Crystal record: Ni2PdIn4 (R-3m)

Ni2PdIn4 was modelled from Ni2AuIn4 (R-3m) by replacing Au by Pd.

The DFT code relaxed the cell in r2SCAN, with the DFT code's soft PAW datasets, plane waves to 500 eV, Gaussian smearing of 0.1 eV. A copy was also relaxed with the hybrid HSE06, PBEsol and the machine-learned potential SevenNet-0.

Computing times, on virtual CPUs of a shared AMD EPYC server
Method | k-points | One run
r2SCAN | 11×11×11 | 2.2 min on 1 CPU
PBEsol | 11×11×11 | 90 s on 1 CPU
r2SCAN (second run) | 11×11×11 | 2.3 min on 2 CPUs
HSE06 | 9×9×9 | 37 s on 16 CPUs
SevenNet-0 | n/a | under 1 s on 1 CPU
One run is the wall time to compute the 7-atom cell from scratch, at fixed geometry with those k-points, plus any analysis of its bands, orbitals and charges, which differs between methods.

The properties listed below are for a state with no moment on Ni. HSE06 tends to make a metal's bands too wide and its moments too large, so a GGA is often nearer to measurement. The density of states is a broadened average over interpolated bands, and can be 20% or more from the value at the Fermi level itself.

data_Ni2PdIn4
_symmetry_space_group_name_H-M 'R-3m'
_symmetry_Int_Tables_number 166
_cell_length_a 4.123
_cell_length_b 4.123
_cell_length_c 27.401
_cell_angle_alpha 90
_cell_angle_beta 90
_cell_angle_gamma 120
loop_
_atom_site_label
_atom_site_fract_x
_atom_site_fract_y
_atom_site_fract_z
Ni1 0 0 0.0964
In1 0 0 0.1989
In2 0 0 0.3851
Pd1 0 0 0

At 0 K, PBEsol finds no imaginary vibration at the zone centre.

Property | r2SCAN | HSE06 | PBEsol | SevenNet-0
Formation energy (eV/atom) | −0.180 | −0.219 | −0.148 | −0.205
Volume per atom (Å³) | 19.20 | 19.27 | 18.87 | 19.48
Bulk modulus (GPa) | 95 | n/a | 98 | 93
Density of states at E_F (states/eV per atom) | 0.51 | 0.38 | 0.53 | n/a
Shear modulus (GPa) | 20 | n/a | 21 | 23
Debye temperature from elasticity (K) | 196 | n/a | 196 | 207
Highest phonon at Γ (cm⁻¹) | n/a | n/a | 194 | 193

It has no band gap in r2SCAN, and the states at the Fermi level are mainly In p and Ni d. It has none in HSE06 either.